Relaxed structures: BaAgAs

One point defect at a time was put into BaAgAs: As vacancy; Ag vacancy; Ba vacancy. The perfect cell has 24 atoms. Its lattice was held, and the atoms relaxed.

A neutral As vacancy in BaAgAs (P63/mmc), 24-atom cell, spin-polarized, relaxed in r2SCAN (VASP):
{"group": "P-6m2", "cell": {"a": 9.252, "c": 9.002}, "sites": [["Ag", "1b", 0, 0, 0.5], ["Ag", "1e", "2/3", "1/3", 0], ["Ag", "3j", 0.1667, 0.3334, 0], ["Ag", "3k", 0.0007, 0.5004, 0.5], ["As", "1f", "2/3", "1/3", 0.5], ["As", "3j", 0.5008, 0.0017, 0], ["As", "3k", 0.1662, 0.3325, 0.5], ["Ba", "2h", "1/3", "2/3", 0.2495], ["Ba", "6n", 0.3355, 0.1677, 0.2497]]}

A neutral As vacancy in BaAgAs (P63/mmc), 24-atom cell, spin-polarized, relaxed in PBEsol (VASP):
{"group": "P-6m2", "cell": {"a": 9.132, "c": 8.873}, "sites": [["Ag", "1a", 0, 0, 0], ["Ag", "1d", "1/3", "2/3", 0.5], ["Ag", "3j", 0.5019, 0.0038, 0], ["Ag", "3k", 0.3337, 0.1669, 0.5], ["As", "1b", 0, 0, 0.5], ["As", "3j", 0.3309, 0.1655, 0], ["As", "3k", 0.001, 0.5005, 0.5], ["Ba", "2i", "2/3", "1/3", 0.2509], ["Ba", "6n", 0.1658, 0.3316, 0.25]]}

A neutral Ag vacancy in BaAgAs (P63/mmc), 24-atom cell, relaxed in r2SCAN (VASP):
{"group": "P-6m2", "cell": {"a": 9.252, "c": 9.002}, "sites": [["Ag", "1b", 0, 0, 0.5], ["Ag", "3j", 0.1682, 0.3364, 0], ["Ag", "3k", 0.0009, 0.5004, 0.5], ["As", "1a", 0, 0, 0], ["As", "1f", "2/3", "1/3", 0.5], ["As", "3j", 0.0025, 0.5012, 0], ["As", "3k", 0.1656, 0.3313, 0.5], ["Ba", "2h", "1/3", "2/3", 0.2479], ["Ba", "6n", 0.341, 0.1705, 0.2424]]}

A neutral Ag vacancy in BaAgAs (P63/mmc), 24-atom cell, relaxed in PBEsol (VASP):
{"group": "P-6m2", "cell": {"a": 9.132, "c": 8.873}, "sites": [["Ag", "1b", 0, 0, 0.5], ["Ag", "3j", 0.1681, 0.3362, 0], ["Ag", "3k", 0.0006, 0.5003, 0.5], ["As", "1a", 0, 0, 0], ["As", "1f", "2/3", "1/3", 0.5], ["As", "3j", 0.0017, 0.5008, 0], ["As", "3k", 0.1656, 0.3311, 0.5], ["Ba", "2h", "1/3", "2/3", 0.2482], ["Ba", "6n", 0.3409, 0.1704, 0.2426]]}

A neutral Ba vacancy in BaAgAs (P63/mmc), 24-atom cell, relaxed in r2SCAN (VASP):
{"group": "P-3m1", "cell": {"a": 9.252, "c": 9.002}, "sites": [["Ag", "2d", "1/3", "2/3", 0.2474], ["Ag", "6i", 0.1618, 0.3236, 0.7405], ["As", "2d", "1/3", "2/3", 0.7461], ["As", "6i", 0.1685, 0.337, 0.2438], ["Ba", "1a", 0, 0, 0], ["Ba", "3e", 0, 0.5, 0], ["Ba", "3f", 0, 0.5, 0.5]]}

A neutral Ba vacancy in BaAgAs (P63/mmc), 24-atom cell, relaxed in PBEsol (VASP):
{"group": "P-3m1", "cell": {"a": 9.132, "c": 8.873}, "sites": [["Ag", "2d", "1/3", "2/3", 0.2481], ["Ag", "6i", 0.1626, 0.3253, 0.7411], ["As", "2d", "1/3", "2/3", 0.7467], ["As", "6i", 0.1681, 0.3361, 0.2441], ["Ba", "1a", 0, 0, 0], ["Ba", "3e", 0, 0.5, 0], ["Ba", "3f", 0, 0.5, 0.5]]}
